Relaxed structures: MnRu2Sb

In MnRu2Sb, every Sb atom was replaced by As, Sn or Bi. Each began in the structure of MnRu2Sb, and the atoms and the lattice relaxed within its symmetry.

MnRu2Sb (Fm-3m), spin-polarized, relaxed in r2SCAN+rVV10 (our DFT code):
{"group": "Fm-3m", "cell": {"a": 6.186}, "sites": [["Mn", "4a", 0, 0, 0], ["Ru", "8c", 0.25, 0.25, 0.25], ["Sb", "4b", 0, 0, 0.5]]}

MnRu2Sb (Fm-3m), spin-polarized, relaxed in HISS (our DFT code):
{"group": "Fm-3m", "cell": {"a": 6.186}, "sites": [["Mn", "4a", 0, 0, 0], ["Ru", "8c", 0.25, 0.25, 0.25], ["Sb", "4b", 0, 0, 0.5]]}

MnRu2As (Fm-3m), spin-polarized, relaxed in LDA (VASP):
{"group": "Fm-3m", "cell": {"a": 5.922}, "sites": [["As", "4b", 0, 0, 0.5], ["Mn", "4a", 0, 0, 0], ["Ru", "8c", 0.25, 0.25, 0.25]]}

MnRu2As (Fm-3m), spin-polarized, relaxed in r2SCAN+rVV10 (our DFT code):
{"group": "Fm-3m", "cell": {"a": 5.979}, "sites": [["As", "4b", 0, 0, 0.5], ["Mn", "4a", 0, 0, 0], ["Ru", "8c", 0.25, 0.25, 0.25]]}

MnRu2As (Fm-3m), spin-polarized, relaxed in OFR2 (VASP):
{"group": "Fm-3m", "cell": {"a": 5.978}, "sites": [["As", "4b", 0, 0, 0.5], ["Mn", "4a", 0, 0, 0], ["Ru", "8c", 0.25, 0.25, 0.25]]}

MnRu2As (Fm-3m), spin-polarized, relaxed in HSE06 (our DFT code):
{"group": "Fm-3m", "cell": {"a": 5.986}, "sites": [["As", "4b", 0, 0, 0.5], ["Mn", "4a", 0, 0, 0], ["Ru", "8c", 0.25, 0.25, 0.25]]}

MnRu2As (Fm-3m), spin-polarized, relaxed in HISS (our DFT code):
{"group": "Fm-3m", "cell": {"a": 5.967}, "sites": [["As", "4b", 0, 0, 0.5], ["Mn", "4a", 0, 0, 0], ["Ru", "8c", 0.25, 0.25, 0.25]]}

MnRu2Sn (Fm-3m), spin-polarized, not the ground state, relaxed in OFR2 (VASP):
{"group": "Fm-3m", "cell": {"a": 6.164}, "sites": [["Mn", "4a", 0, 0, 0], ["Ru", "8c", 0.25, 0.25, 0.25], ["Sn", "4b", 0, 0, 0.5]]}

MnRu2Sn (Fm-3m), spin-polarized, not the ground state, relaxed in HSE06 (our DFT code):
{"group": "Fm-3m", "cell": {"a": 6.217}, "sites": [["Mn", "4a", 0, 0, 0], ["Ru", "8c", 0.25, 0.25, 0.25], ["Sn", "4b", 0, 0, 0.5]]}

MnRu2Sn (Fm-3m), spin-polarized, not the ground state, relaxed in HISS (our DFT code):
{"group": "Fm-3m", "cell": {"a": 6.211}, "sites": [["Mn", "4a", 0, 0, 0], ["Ru", "8c", 0.25, 0.25, 0.25], ["Sn", "4b", 0, 0, 0.5]]}

MnRu2Bi (Fm-3m), spin-polarized, relaxed in PBEsol (our DFT code):
{"group": "Fm-3m", "cell": {"a": 6.284}, "sites": [["Bi", "4b", 0, 0, 0.5], ["Mn", "4a", 0, 0, 0], ["Ru", "8c", 0.25, 0.25, 0.25]]}

MnRu2Bi (Fm-3m), spin-polarized, relaxed in LDA (VASP):
{"group": "Fm-3m", "cell": {"a": 6.241}, "sites": [["Bi", "4b", 0, 0, 0.5], ["Mn", "4a", 0, 0, 0], ["Ru", "8c", 0.25, 0.25, 0.25]]}

MnRu2Bi (Fm-3m), spin-polarized, relaxed in r2SCAN+rVV10 (our DFT code):
{"group": "Fm-3m", "cell": {"a": 6.31}, "sites": [["Bi", "4b", 0, 0, 0.5], ["Mn", "4a", 0, 0, 0], ["Ru", "8c", 0.25, 0.25, 0.25]]}

MnRu2Bi (Fm-3m), spin-polarized, relaxed in OFR2 (VASP):
{"group": "Fm-3m", "cell": {"a": 6.298}, "sites": [["Bi", "4b", 0, 0, 0.5], ["Mn", "4a", 0, 0, 0], ["Ru", "8c", 0.25, 0.25, 0.25]]}

MnRu2Bi (Fm-3m), spin-polarized, relaxed in HSE06 (our DFT code):
{"group": "Fm-3m", "cell": {"a": 6.324}, "sites": [["Bi", "4b", 0, 0, 0.5], ["Mn", "4a", 0, 0, 0], ["Ru", "8c", 0.25, 0.25, 0.25]]}

MnRu2Bi (Fm-3m), spin-polarized, relaxed in HISS (our DFT code):
{"group": "Fm-3m", "cell": {"a": 6.31}, "sites": [["Bi", "4b", 0, 0, 0.5], ["Mn", "4a", 0, 0, 0], ["Ru", "8c", 0.25, 0.25, 0.25]]}

MnRu2Bi (Fm-3m), held on the lattice of MnRu2Sb, spin-polarized, relaxed in r2SCAN (our DFT code):
{"group": "Fm-3m", "cell": {"a": 6.204}, "sites": [["Bi", "4b", 0, 0, 0.5], ["Mn", "4a", 0, 0, 0], ["Ru", "8c", 0.25, 0.25, 0.25]]}

MnRu2Bi (Fm-3m), held on the lattice of MnRu2Sb, spin-polarized, relaxed in PBEsol (our DFT code):
{"group": "Fm-3m", "cell": {"a": 6.161}, "sites": [["Bi", "4b", 0, 0, 0.5], ["Mn", "4a", 0, 0, 0], ["Ru", "8c", 0.25, 0.25, 0.25]]}

MnRu2Bi (Fm-3m), held on the lattice of MnRu2Sb, spin-polarized, relaxed in LDA (VASP):
{"group": "Fm-3m", "cell": {"a": 6.123}, "sites": [["Bi", "4b", 0, 0, 0.5], ["Mn", "4a", 0, 0, 0], ["Ru", "8c", 0.25, 0.25, 0.25]]}

MnRu2Bi (Fm-3m), held on the lattice of MnRu2Sb, spin-polarized, relaxed in r2SCAN+rVV10 (our DFT code):
{"group": "Fm-3m", "cell": {"a": 6.186}, "sites": [["Bi", "4b", 0, 0, 0.5], ["Mn", "4a", 0, 0, 0], ["Ru", "8c", 0.25, 0.25, 0.25]]}

MnRu2Bi (Fm-3m), held on the lattice of MnRu2Sb, spin-polarized, relaxed in OFR2 (VASP):
{"group": "Fm-3m", "cell": {"a": 6.175}, "sites": [["Bi", "4b", 0, 0, 0.5], ["Mn", "4a", 0, 0, 0], ["Ru", "8c", 0.25, 0.25, 0.25]]}

MnRu2Bi (Fm-3m), held on the lattice of MnRu2Sb, spin-polarized, relaxed in HSE06 (our DFT code):
{"group": "Fm-3m", "cell": {"a": 6.2}, "sites": [["Bi", "4b", 0, 0, 0.5], ["Mn", "4a", 0, 0, 0], ["Ru", "8c", 0.25, 0.25, 0.25]]}

MnRu2Bi (Fm-3m), held on the lattice of MnRu2Sb, spin-polarized, relaxed in HISS (our DFT code):
{"group": "Fm-3m", "cell": {"a": 6.186}, "sites": [["Bi", "4b", 0, 0, 0.5], ["Mn", "4a", 0, 0, 0], ["Ru", "8c", 0.25, 0.25, 0.25]]}
